Computed properties of Pt2CuPb (Fm-3m)

This crystal was built from Pt2CuHg (Fm-3m; itself made from Pt2CuZn by substitution) by replacing Hg by Pb.

How was it computed?
VASP relaxed the cell in PBEsol, with PBE PAW potentials (Cu, Pt, Pb_d), a 500 eV cutoff, Gaussian smearing of 0.1 eV. That geometry also served for r2SCAN (GPAW). A copy was also relaxed with the machine-learned potential PET-MAD-S 1.6.

Computing times, on virtual CPUs of a shared server
Method | k-points | One run
PBEsol (VASP) | 11×11×11 | not given
r2SCAN (GPAW) | 11×11×11 | 4.2 min on 2 CPUs
PET-MAD-S 1.6 | n/a | under 1 s on 1 CPU
One run is the wall time to compute the 4-atom cell from scratch, at fixed geometry with those k-points, plus any analysis of its bands, orbitals and charges, which differs between methods.

A machine-learned potential finds that this structure, once disturbed, distorts and gains at least 87 meV per atom. The density of states is a broadened average over interpolated bands, and can be 20% or more from the value at the Fermi level itself. The Fermi velocity is from interpolated bands, which at times puts it 10 to 20% too low.

Where are the atoms?
The crystal is cubic (Fm-3m). Its primitive cell in POSCAR format:
Pt2CuPb
1.0
0 3.1945 3.1945
3.1945 0 3.1945
3.1945 3.1945 0
Cu Pt Pb
1 2 1
Direct
0 0 0
0.75 0.75 0.75
0.25 0.25 0.25
0.5 0.5 0.5

What is known of its stability?
At 0 K, PET-MAD-S 1.6 finds it unstable against strain. In PBEsol it is unstable against its elements.

What does the calculation predict?
Formation energy (eV/atom): PBEsol gives 0.054, PET-MAD-S 1.6 gives −0.021
Volume per atom (Å³): PBEsol gives 16.30, PET-MAD-S 1.6 gives 16.53
Density of states at E_F (states/eV per atom): PBEsol gives 0.54, r2SCAN gives 0.47
Mean Fermi velocity (10⁵ m/s): PBEsol gives 6.9, r2SCAN gives 7.9

It has no band gap in PBEsol.